Relaxed structures: C18H14N2O2S2

In C18H14N2O2S2, every S atom was replaced by Se or Te. Each began in the structure of C18H14N2O2S2, and the atoms and the lattice relaxed within its symmetry.

C18H14N2O2S2 (P21/c), relaxed in r2SCAN+D3(BJ) (doubtful: two programs disagree under rVV10):
{"group": "P2_1/c", "cell": {"a": 3.863, "b": 10.375, "c": 18.471, "beta": 91.98}, "sites": [["C", "4e", 0.0872, 0.0739, 0.7993], ["C", "4e", 0.1454, 0.0771, 0.7261], ["C", "4e", 0.2047, 0.5302, 0.3415], ["C", "4e", 0.2584, 0.6291, 0.4572], ["C", "4e", 0.324, 0.5235, 0.1928], ["C", "4e", 0.3774, 0.6322, 0.3091], ["C", "4e", 0.3962, 0.5166, 0.1166], ["C", "4e", 0.4251, 0.0594, 0.5069], ["C", "4e", 0.4343, 0.6277, 0.2356], ["H", "4e", 0.0512, 0.1573, 0.6936], ["H", "4e", 0.054, 0.6506, 0.675], ["H", "4e", 0.138, 0.7197, 0.4398], ["H", "4e", 0.184, 0.6052, 0.5117], ["H", "4e", 0.4248, 0.2064, 0.2882], ["H", "4e", 0.4605, 0.1376, 0.0445], ["H", "4e", 0.4715, 0.7135, 0.3408], ["N", "4e", 0.3262, 0.0838, 0.5748], ["O", "4e", 0.138, 0.5247, 0.4126], ["S", "4e", 0.4088, 0.1476, 0.4277]]}

C18H14N2O2S2 (P21/c), relaxed in rVV10 (doubtful: two programs disagree under rVV10):
{"group": "P2_1/c", "cell": {"a": 3.859, "b": 10.353, "c": 18.576, "beta": 91.9}, "sites": [["C", "4e", 0.0843, 0.076, 0.7998], ["C", "4e", 0.1413, 0.0788, 0.7265], ["C", "4e", 0.2024, 0.5291, 0.3419], ["C", "4e", 0.257, 0.6298, 0.4583], ["C", "4e", 0.3199, 0.5228, 0.193], ["C", "4e", 0.3749, 0.6323, 0.3094], ["C", "4e", 0.3923, 0.5161, 0.1167], ["C", "4e", 0.4242, 0.0598, 0.5068], ["C", "4e", 0.4306, 0.628, 0.2358], ["H", "4e", 0.0469, 0.1599, 0.6941], ["H", "4e", 0.0566, 0.6537, 0.6744], ["H", "4e", 0.1332, 0.7207, 0.4407], ["H", "4e", 0.1826, 0.6053, 0.5129], ["H", "4e", 0.4291, 0.2077, 0.2882], ["H", "4e", 0.46, 0.1389, 0.0438], ["H", "4e", 0.4699, 0.7143, 0.3411], ["N", "4e", 0.3228, 0.0849, 0.5747], ["O", "4e", 0.1361, 0.5232, 0.4136], ["S", "4e", 0.4086, 0.1491, 0.4273]]}

C18H14N2O2Se2 (P21/c), relaxed in rVV10 (doubtful: two programs disagree under rVV10):
{"group": "P2_1/c", "cell": {"a": 3.975, "b": 10.07, "c": 19.074, "beta": 90.98}, "sites": [["C", "4e", 0.0608, 0.0756, 0.2024], ["C", "4e", 0.1278, 0.078, 0.274], ["C", "4e", 0.184, 0.5287, 0.6609], ["C", "4e", 0.2381, 0.6276, 0.5471], ["C", "4e", 0.3211, 0.5233, 0.8065], ["C", "4e", 0.3727, 0.6313, 0.6923], ["C", "4e", 0.398, 0.5183, 0.8812], ["C", "4e", 0.4197, 0.059, 0.4905], ["C", "4e", 0.4379, 0.6274, 0.7642], ["H", "4e", 0.0293, 0.1584, 0.3058], ["H", "4e", 0.0924, 0.6527, 0.3226], ["H", "4e", 0.1347, 0.7245, 0.5625], ["H", "4e", 0.1586, 0.6027, 0.4935], ["H", "4e", 0.4095, 0.2066, 0.7127], ["H", "4e", 0.4726, 0.7126, 0.6612], ["H", "4e", 0.4858, 0.13, 0.9489], ["N", "4e", 0.3232, 0.0814, 0.4229], ["O", "4e", 0.1068, 0.5227, 0.5909], ["Se", "4e", 0.3753, 0.1663, 0.5719]]}

C18H14N2O2Te2 (P21/c), relaxed in rVV10:
{"group": "P2_1/c", "cell": {"a": 4.251, "b": 9.673, "c": 19.612, "beta": 92.76}, "sites": [["C", "4e", 0.0347, 0.0716, 0.2069], ["C", "4e", 0.1159, 0.0748, 0.2764], ["C", "4e", 0.16, 0.5309, 0.6651], ["C", "4e", 0.2176, 0.6247, 0.5533], ["C", "4e", 0.325, 0.5242, 0.8063], ["C", "4e", 0.367, 0.6307, 0.6939], ["C", "4e", 0.4095, 0.5219, 0.8791], ["C", "4e", 0.417, 0.0583, 0.488], ["C", "4e", 0.4454, 0.6259, 0.7635], ["H", "4e", 0.0162, 0.1535, 0.3085], ["H", "4e", 0.1308, 0.6465, 0.3159], ["H", "4e", 0.139, 0.5975, 0.5011], ["H", "4e", 0.145, 0.7309, 0.5652], ["H", "4e", 0.3894, 0.203, 0.7154], ["H", "4e", 0.4704, 0.7104, 0.6627], ["H", "4e", 0.4755, 0.6158, 0.5591], ["N", "4e", 0.3295, 0.0767, 0.4211], ["O", "4e", 0.0691, 0.5264, 0.5972], ["Te", "4e", 0.3345, 0.1884, 0.5715]]}
